Crystal record: PtMnTe4 (P2/m)

PtMnTe4 was derived from IrMnTe4 (P2/m) by replacing Ir by Pt.

How was it computed?
Our DFT code relaxed the cell in r2SCAN+rVV10, with our DFT code's soft PAW datasets, plane waves to 500 eV, Gaussian smearing of 0.1 eV. That geometry also served for LDA (VASP). A copy was also relaxed with rVV10 (our DFT code).

Computing times, on virtual CPUs of a shared AMD EPYC server
Method | k-points | One run
r2SCAN+rVV10 (our DFT code) | 7×10×6 | 1.9 min on 2 CPUs
r2SCAN+rVV10 (VASP) | 7×10×6 | not given
rVV10 (our DFT code) | 7×10×6 | 79 s on 2 CPUs
LDA (VASP) | 7×10×6 | not given
r2SCAN+SOC (VASP) | 7×10×6 | not given
r2SCAN+rVV10 (VASP, second run) | 7×10×6 | not given
HSE06 (our DFT code) | 6×8×5 | 68 s on 8 CPUs
PBEsol+DMFT (w2dynamics) | 8×6×6 | not given
One run is the wall time to compute the 6-atom cell from scratch, at fixed geometry with those k-points, plus any analysis of its bands, orbitals and charges, which differs between methods. DMFT's k-points and times are for primitive cells, which can have fewer atoms, and one run covers its bands and all the iterations of its loop.

r2SCAN+rVV10 tends to overstate a metal's moments. The formation energy's elemental references include antiferromagnetic fcc Mn. Bulk PtMnTe4 was computed with parallel spins. At its relaxed geometry under rVV10, the lower of two antiparallel starts ends about 15 meV per magnetic atom lower, so the moment, gap and stability given are not the ground state's. That test may not hold for r2SCAN+rVV10, which finds much larger moments.

What does the calculation predict?
Property | r2SCAN+rVV10 | rVV10 | LDA
Formation energy (eV/atom) | −0.402 | −0.234 | n/a
Spin moment per atom (μB) | 0.56 | 0.47 | 0.47
Volume per atom (Å³) | 25.80 | 26.80 | n/a
Bulk modulus (GPa) | n/a | 41 | n/a

It has no band gap in r2SCAN+rVV10. It has none in HSE06 either. r2SCAN-L in the program VASP has no result, as it failed a test of convergence. Dynamical mean-field theory (PBEsol+DMFT in w2dynamics; U = 6 eV and J = 0.76 eV on Mn d; a static U of 2 eV on Te p) describes the paramagnet at 600 K. Such results depend on U and J, and some true Mott insulators stay metals. The paramagnet is a bad metal, in which d electrons of Mn scatter too strongly to form quasiparticles, so it has no mass enhancement. It has unscreened d moments of up to 3.5 μB.

What is known of its stability?
At 0 K, r2SCAN+rVV10 finds no imaginary vibration at the zone centre.

Where are the atoms?
data_PtMnTe4
_symmetry_space_group_name_H-M 'P2/m'
_symmetry_Int_Tables_number 10
_cell_length_a 5.564
_cell_length_b 4.01
_cell_length_c 6.94
_cell_angle_alpha 90
_cell_angle_beta 90.13
_cell_angle_gamma 90
loop_
_atom_site_label
_atom_site_fract_x
_atom_site_fract_y
_atom_site_fract_z
Mn1 0 0 0
Te1 0.2543 0 0.6613
Te2 0.2593 0.5 0.1712
Pt1 0 0.5 0.5